Relaxed structures: Sc4PAsBi2

Hydrostatic pressure was applied to Sc4PAsBi2. The atoms and the lattice relaxed at each pressure.

Sc4PAsBi2 (P2/m), relaxed in rVV10 (VASP):
{"group": "P2/m", "cell": {"a": 6.923, "b": 3.993, "c": 7.237, "beta": 108.58}, "sites": [["As", "1f", 0, 0.5, 0.5], ["Bi", "1a", 0, 0, 0], ["Bi", "1e", 0.5, 0.5, 0], ["P", "1g", 0.5, 0, 0.5], ["Sc", "2m", 0.2441, 0, 0.7151], ["Sc", "2n", 0.2681, 0.5, 0.2879]]}

Sc4PAsBi2 (P2/m), relaxed in HSEsol+SOC (our DFT code):
{"group": "P2/m", "cell": {"a": 6.804, "b": 3.933, "c": 7.027, "beta": 108.84}, "sites": [["As", "1f", 0, 0.5, 0.5], ["Bi", "1a", 0, 0, 0], ["Bi", "1e", 0.5, 0.5, 0], ["P", "1g", 0.5, 0, 0.5], ["Sc", "2m", 0.2442, 0, 0.7191], ["Sc", "2n", 0.2654, 0.5, 0.2834]]}

Sc4PAsBi2 (P2/m), relaxed in LDA (CP2K):
{"group": "P2/m", "cell": {"a": 6.713, "b": 3.873, "c": 7.022, "beta": 108.57}, "sites": [["As", "1f", 0, 0.5, 0.5], ["Bi", "1a", 0, 0, 0], ["Bi", "1e", 0.5, 0.5, 0], ["P", "1g", 0.5, 0, 0.5], ["Sc", "2m", 0.2436, 0, 0.7166], ["Sc", "2n", 0.2665, 0.5, 0.2861]]}

Sc4PAsBi2 (P2/m), at 0.5 GPa, relaxed in r2SCAN (our DFT code):
{"group": "P2/m", "cell": {"a": 6.877, "b": 3.967, "c": 7.108, "beta": 108.8}, "sites": [["As", "1f", 0, 0.5, 0.5], ["Bi", "1a", 0, 0, 0], ["Bi", "1e", 0.5, 0.5, 0], ["P", "1g", 0.5, 0, 0.5], ["Sc", "2m", 0.2439, 0, 0.7188], ["Sc", "2n", 0.2654, 0.5, 0.2835]]}

Sc4PAsBi2 (P2/m), at 0.5 GPa, relaxed in PBEsol (our DFT code):
{"group": "P2/m", "cell": {"a": 6.74, "b": 3.887, "c": 7.122, "beta": 108.38}, "sites": [["As", "1f", 0, 0.5, 0.5], ["Bi", "1a", 0, 0, 0], ["Bi", "1e", 0.5, 0.5, 0], ["P", "1g", 0.5, 0, 0.5], ["Sc", "2m", 0.2435, 0, 0.7147], ["Sc", "2n", 0.2678, 0.5, 0.2883]]}

Sc4PAsBi2 (P2/m), at 0.5 GPa, relaxed in HSE06 (our DFT code):
{"group": "P2/m", "cell": {"a": 6.869, "b": 3.965, "c": 7.076, "beta": 108.88}, "sites": [["As", "1f", 0, 0.5, 0.5], ["Bi", "1a", 0, 0, 0], ["Bi", "1e", 0.5, 0.5, 0], ["P", "1g", 0.5, 0, 0.5], ["Sc", "2m", 0.2444, 0, 0.72], ["Sc", "2n", 0.2649, 0.5, 0.2823]]}

Sc4PAsBi2 (P2/m), at 0.5 GPa, relaxed in HSEsol+SOC (our DFT code):
{"group": "P2/m", "cell": {"a": 6.789, "b": 3.925, "c": 7.015, "beta": 108.84}, "sites": [["As", "1f", 0, 0.5, 0.5], ["Bi", "1a", 0, 0, 0], ["Bi", "1e", 0.5, 0.5, 0], ["P", "1g", 0.5, 0, 0.5], ["Sc", "2m", 0.2442, 0, 0.719], ["Sc", "2n", 0.2654, 0.5, 0.2834]]}

Sc4PAsBi2 (P2/m), at 0.5 GPa, relaxed in LDA (CP2K):
{"group": "P2/m", "cell": {"a": 6.697, "b": 3.864, "c": 7.013, "beta": 108.55}, "sites": [["As", "1f", 0, 0.5, 0.5], ["Bi", "1a", 0, 0, 0], ["Bi", "1e", 0.5, 0.5, 0], ["P", "1g", 0.5, 0, 0.5], ["Sc", "2m", 0.2436, 0, 0.7165], ["Sc", "2n", 0.2665, 0.5, 0.2862]]}

Sc4PAsBi2 (P2/m), at 1 GPa, relaxed in r2SCAN (our DFT code):
{"group": "P2/m", "cell": {"a": 6.863, "b": 3.958, "c": 7.094, "beta": 108.79}, "sites": [["As", "1f", 0, 0.5, 0.5], ["Bi", "1a", 0, 0, 0], ["Bi", "1e", 0.5, 0.5, 0], ["P", "1g", 0.5, 0, 0.5], ["Sc", "2m", 0.2438, 0, 0.7188], ["Sc", "2n", 0.2654, 0.5, 0.2835]]}

Sc4PAsBi2 (P2/m), at 1 GPa, relaxed in PBEsol (our DFT code):
{"group": "P2/m", "cell": {"a": 6.726, "b": 3.878, "c": 7.109, "beta": 108.37}, "sites": [["As", "1f", 0, 0.5, 0.5], ["Bi", "1a", 0, 0, 0], ["Bi", "1e", 0.5, 0.5, 0], ["P", "1g", 0.5, 0, 0.5], ["Sc", "2m", 0.2435, 0, 0.7148], ["Sc", "2n", 0.2678, 0.5, 0.2883]]}

Sc4PAsBi2 (P2/m), at 1 GPa, relaxed in HSE06 (our DFT code):
{"group": "P2/m", "cell": {"a": 6.853, "b": 3.957, "c": 7.063, "beta": 108.88}, "sites": [["As", "1f", 0, 0.5, 0.5], ["Bi", "1a", 0, 0, 0], ["Bi", "1e", 0.5, 0.5, 0], ["P", "1g", 0.5, 0, 0.5], ["Sc", "2m", 0.2444, 0, 0.7199], ["Sc", "2n", 0.2648, 0.5, 0.2823]]}

Sc4PAsBi2 (P2/m), at 1 GPa, relaxed in HSEsol+SOC (our DFT code):
{"group": "P2/m", "cell": {"a": 6.777, "b": 3.917, "c": 7.003, "beta": 108.83}, "sites": [["As", "1f", 0, 0.5, 0.5], ["Bi", "1a", 0, 0, 0], ["Bi", "1e", 0.5, 0.5, 0], ["P", "1g", 0.5, 0, 0.5], ["Sc", "2m", 0.2442, 0, 0.719], ["Sc", "2n", 0.2654, 0.5, 0.2834]]}

Sc4PAsBi2 (P2/m), at 1 GPa, relaxed in LDA (CP2K):
{"group": "P2/m", "cell": {"a": 6.684, "b": 3.856, "c": 7.001, "beta": 108.55}, "sites": [["As", "1f", 0, 0.5, 0.5], ["Bi", "1a", 0, 0, 0], ["Bi", "1e", 0.5, 0.5, 0], ["P", "1g", 0.5, 0, 0.5], ["Sc", "2m", 0.2436, 0, 0.7166], ["Sc", "2n", 0.2665, 0.5, 0.2861]]}

Sc4PAsBi2 (P2/m), at 1.5 GPa, relaxed in r2SCAN (our DFT code):
{"group": "P2/m", "cell": {"a": 6.849, "b": 3.95, "c": 7.081, "beta": 108.78}, "sites": [["As", "1f", 0, 0.5, 0.5], ["Bi", "1a", 0, 0, 0], ["Bi", "1e", 0.5, 0.5, 0], ["P", "1g", 0.5, 0, 0.5], ["Sc", "2m", 0.2438, 0, 0.7188], ["Sc", "2n", 0.2654, 0.5, 0.2835]]}

Sc4PAsBi2 (P2/m), at 1.5 GPa, relaxed in PBEsol (our DFT code):
{"group": "P2/m", "cell": {"a": 6.711, "b": 3.87, "c": 7.097, "beta": 108.35}, "sites": [["As", "1f", 0, 0.5, 0.5], ["Bi", "1a", 0, 0, 0], ["Bi", "1e", 0.5, 0.5, 0], ["P", "1g", 0.5, 0, 0.5], ["Sc", "2m", 0.2435, 0, 0.7149], ["Sc", "2n", 0.2678, 0.5, 0.2883]]}

Sc4PAsBi2 (P2/m), at 1.5 GPa, relaxed in rVV10 (VASP):
{"group": "P2/m", "cell": {"a": 6.872, "b": 3.964, "c": 7.196, "beta": 108.55}, "sites": [["As", "1f", 0, 0.5, 0.5], ["Bi", "1a", 0, 0, 0], ["Bi", "1e", 0.5, 0.5, 0], ["P", "1g", 0.5, 0, 0.5], ["Sc", "2m", 0.2441, 0, 0.7151], ["Sc", "2n", 0.2681, 0.5, 0.288]]}

Sc4PAsBi2 (P2/m), at 1.5 GPa, relaxed in HSE06 (our DFT code):
{"group": "P2/m", "cell": {"a": 6.838, "b": 3.949, "c": 7.051, "beta": 108.88}, "sites": [["As", "1f", 0, 0.5, 0.5], ["Bi", "1a", 0, 0, 0], ["Bi", "1e", 0.5, 0.5, 0], ["P", "1g", 0.5, 0, 0.5], ["Sc", "2m", 0.2444, 0, 0.7199], ["Sc", "2n", 0.2648, 0.5, 0.2823]]}

Sc4PAsBi2 (P2/m), at 1.5 GPa, relaxed in HSEsol+SOC (our DFT code):
{"group": "P2/m", "cell": {"a": 6.764, "b": 3.909, "c": 6.991, "beta": 108.82}, "sites": [["As", "1f", 0, 0.5, 0.5], ["Bi", "1a", 0, 0, 0], ["Bi", "1e", 0.5, 0.5, 0], ["P", "1g", 0.5, 0, 0.5], ["Sc", "2m", 0.2442, 0, 0.719], ["Sc", "2n", 0.2654, 0.5, 0.2834]]}

Sc4PAsBi2 (P2/m), at 1.5 GPa, relaxed in LDA (CP2K):
{"group": "P2/m", "cell": {"a": 6.67, "b": 3.848, "c": 6.99, "beta": 108.54}, "sites": [["As", "1f", 0, 0.5, 0.5], ["Bi", "1a", 0, 0, 0], ["Bi", "1e", 0.5, 0.5, 0], ["P", "1g", 0.5, 0, 0.5], ["Sc", "2m", 0.2436, 0, 0.7166], ["Sc", "2n", 0.2665, 0.5, 0.2861]]}
